Sr2YNi3O8 (P4/mmm)

The starting structure is that of Ba2YMn3O8 (P4/mmm), with Mn replaced by Ni, and Ba replaced by Sr.

VASP relaxed the atoms and the lattice in PBE+U, with PBE PAW potentials (O, Ni_pv, Sr_sv, Y_sv), a 520 eV cutoff, Gaussian smearing of 0.05 eV, U = 6.2 eV on Ni d and 6×6×2 k-points along the computed cell's own vectors. r2SCAN was run once at that geometry, with no U, from the same starting spins. The spins are collinear and spin–orbit coupling is left out, so no moment has an orbital part. An atom's moment is the part within a sphere round it, so the atoms' moments needn't add up to the cell's. In a test, such moments on V to Ni lay typically 0.2 to 0.4 μB from measured ordered moments. In a test, a search of spin orders like the one below ended with antiparallel spins for three in four known antiferromagnets, and with parallel ones for seven in eight ferromagnets.

Computing times, on virtual CPUs of a shared Intel Xeon server
Method | k-points | Work | Runs | Total CPU time
PBE+U (VASP) | 6×6×2 | 1 cell of 14 atoms, relaxed | 14 | 20 h
r2SCAN (VASP) | 6×6×2 | 1 cell of 14 atoms, fixed geometry | 1 | 33 min
A total includes any relaxation, mostly from another method's geometry, and further runs for band edges, spin states, other properties or references, whose cells and meshes can differ.

In a metal, r2SCAN tends to overstate moments. The PBE+U formation energy is against the pure elements, each relaxed by the same method but with no U on Ni. It includes the fitted corrections of Wang et al. (2021) that the Materials Project uses: −0.687 eV for each O and −2.541 eV for each Ni. In a test on known compounds, such values lay typically 0.05 eV per atom from measured enthalpies, and over 0.18 in one case of ten. It doesn't show whether the crystal is stable against other compounds.

The crystal is tetragonal (P4/mmm). Its 14-atom cell in POSCAR format:
Sr2YNi3O8
1.0
3.8605 0 0
0 3.8605 0
0 0 11.4067
O Ni Sr Y
8 3 2 1
Direct
0 0.5 0
0.5 0 0
0.5 0.5 0.17
0.5 0.5 0.83
0.5 0 0.3763
0 0.5 0.3763
0.5 0 0.6237
0 0.5 0.6237
0.5 0.5 0
0.5 0.5 0.3401
0.5 0.5 0.6599
0 0 0.1622
0 0 0.8378
0 0 0.5

Spin moments in μB, in the same order of atoms:
PBE+U: −0.30 −0.30 −0.19 −0.19 −0.09 −0.09 −0.09 −0.09 1.29 1.57 1.57 0.00 0.00 0.02
r2SCAN: −0.12 −0.12 −0.03 −0.03 0.00 0.00 0.00 0.00 0.80 1.20 1.20 0.00 0.00 0.01

Net spin moment of the 14-atom cell: PBE+U gives 3.00 μB, r2SCAN gives 2.98 μB
Formation energy: PBE+U gives −2.134 eV/atom
Volume: PBE+U gives 12.14 Å³ per atom

In PBE+U the state given has parallel spins, and no gap or one of under 0.1 eV. Its spins started with sizes of 3 μB on Ni. The crystal was first relaxed from a start with parallel spins, and two other patterns of signs were then tried at that geometry. The first state is the one given. The nearest other had antiparallel spins that cancel, and lay 30 meV per atom of Ni above it. An order that wasn't tried may lie lower. The relaxation kept the symmetry of the atoms and their starting spins. Any distortions of under 0.02 Å were then averaged out.